Relaxed structures: ScGeTaO6

In ScGeTaO6, every Sc atom was replaced by Al, Y or La. Each began in the structure of ScGeTaO6, and the atoms and the lattice relaxed within its symmetry.

ScGeTaO6 (P42nm), relaxed in r2SCAN (VASP):
{"group": "P4_2nm", "cell": {"a": 4.656, "c": 9.16}, "sites": [["Ge", "2a", 0, 0, 0.3299], ["O", "4c", 0.1834, 0.1834, 0.4895], ["O", "4c", 0.1963, 0.1963, 0.1777], ["O", "4c", 0.2082, 0.2082, 0.8188], ["Sc", "2a", 0, 0, 0.9995], ["Ta", "2a", 0, 0, 0.6669]]}

ScGeTaO6 (P42nm), relaxed in PBEsol (VASP):
{"group": "P4_2nm", "cell": {"a": 4.653, "c": 9.145}, "sites": [["Ge", "2a", 0, 0, 0.3299], ["O", "4c", 0.1842, 0.1842, 0.4899], ["O", "4c", 0.1961, 0.1961, 0.1769], ["O", "4c", 0.2074, 0.2074, 0.819], ["Sc", "2a", 0, 0, 0.9997], ["Ta", "2a", 0, 0, 0.667]]}

ScGeTaO6 (P42nm), relaxed in OFR2 (VASP):
{"group": "P4_2nm", "cell": {"a": 4.653, "c": 9.149}, "sites": [["Ge", "2a", 0, 0, 0.33], ["O", "4c", 0.1843, 0.1843, 0.4898], ["O", "4c", 0.1961, 0.1961, 0.1769], ["O", "4c", 0.2075, 0.2075, 0.8192], ["Sc", "2a", 0, 0, 0.9996], ["Ta", "2a", 0, 0, 0.667]]}

AlGeTaO6 (P42nm), relaxed in PBEsol (VASP):
{"group": "P4_2nm", "cell": {"a": 4.529, "c": 8.8}, "sites": [["Al", "2a", 0, 0, 0.998], ["Ge", "2a", 0, 0, 0.3289], ["O", "4c", 0.1886, 0.1886, 0.1639], ["O", "4c", 0.1987, 0.1987, 0.491], ["O", "4c", 0.2008, 0.2008, 0.8333], ["Ta", "2a", 0, 0, 0.6649]]}

AlGeTaO6 (P42nm), relaxed in OFR2 (VASP):
{"group": "P4_2nm", "cell": {"a": 4.526, "c": 8.799}, "sites": [["Al", "2a", 0, 0, 0.9979], ["Ge", "2a", 0, 0, 0.3289], ["O", "4c", 0.1885, 0.1885, 0.1638], ["O", "4c", 0.1991, 0.1991, 0.4909], ["O", "4c", 0.2009, 0.2009, 0.8336], ["Ta", "2a", 0, 0, 0.6649]]}

YGeTaO6 (P42nm), relaxed in PBEsol (VASP):
{"group": "P4_2nm", "cell": {"a": 4.753, "c": 9.383}, "sites": [["Ge", "2a", 0, 0, 0.3302], ["O", "4c", 0.1748, 0.1748, 0.4897], ["O", "4c", 0.203, 0.203, 0.1858], ["O", "4c", 0.2123, 0.2123, 0.8094], ["Ta", "2a", 0, 0, 0.6673], ["Y", "2a", 0, 0, 0.0009]]}

YGeTaO6 (P42nm), relaxed in OFR2 (VASP):
{"group": "P4_2nm", "cell": {"a": 4.751, "c": 9.388}, "sites": [["Ge", "2a", 0, 0, 0.3302], ["O", "4c", 0.1749, 0.1749, 0.4896], ["O", "4c", 0.203, 0.203, 0.1858], ["O", "4c", 0.2125, 0.2125, 0.8096], ["Ta", "2a", 0, 0, 0.6673], ["Y", "2a", 0, 0, 0.0007]]}

LaGeTaO6 (P42nm), relaxed in PBEsol (VASP):
{"group": "P4_2nm", "cell": {"a": 4.856, "c": 9.59}, "sites": [["Ge", "2a", 0, 0, 0.3304], ["La", "2a", 0, 0, 0.0036], ["O", "4c", 0.167, 0.167, 0.4897], ["O", "4c", 0.2117, 0.2117, 0.1947], ["O", "4c", 0.2191, 0.2191, 0.7989], ["Ta", "2a", 0, 0, 0.6677]]}

LaGeTaO6 (P42nm), relaxed in OFR2 (VASP):
{"group": "P4_2nm", "cell": {"a": 4.852, "c": 9.599}, "sites": [["Ge", "2a", 0, 0, 0.3303], ["La", "2a", 0, 0, 0.0034], ["O", "4c", 0.1671, 0.1671, 0.4895], ["O", "4c", 0.2116, 0.2116, 0.1948], ["O", "4c", 0.2192, 0.2192, 0.7992], ["Ta", "2a", 0, 0, 0.6676]]}

YGeTaO6 (P42nm), held on the lattice of ScGeTaO6, relaxed in r2SCAN (VASP):
{"group": "P4_2nm", "cell": {"a": 4.656, "c": 9.16}, "sites": [["Ge", "2a", 0, 0, 0.3298], ["O", "4c", 0.1763, 0.1763, 0.4885], ["O", "4c", 0.2037, 0.2037, 0.1867], ["O", "4c", 0.2158, 0.2158, 0.8109], ["Ta", "2a", 0, 0, 0.6662], ["Y", "2a", 0, 0, 0.0002]]}

YGeTaO6 (P42nm), held on the lattice of ScGeTaO6, relaxed in PBEsol (VASP):
{"group": "P4_2nm", "cell": {"a": 4.653, "c": 9.145}, "sites": [["Ge", "2a", 0, 0, 0.3299], ["O", "4c", 0.177, 0.177, 0.4888], ["O", "4c", 0.2036, 0.2036, 0.186], ["O", "4c", 0.215, 0.215, 0.8111], ["Ta", "2a", 0, 0, 0.6662], ["Y", "2a", 0, 0, 0.0004]]}

YGeTaO6 (P42nm), held on the lattice of ScGeTaO6, relaxed in OFR2 (VASP):
{"group": "P4_2nm", "cell": {"a": 4.653, "c": 9.149}, "sites": [["Ge", "2a", 0, 0, 0.3299], ["O", "4c", 0.177, 0.177, 0.4886], ["O", "4c", 0.2035, 0.2035, 0.186], ["O", "4c", 0.2151, 0.2151, 0.8113], ["Ta", "2a", 0, 0, 0.6661], ["Y", "2a", 0, 0, 0.0004]]}
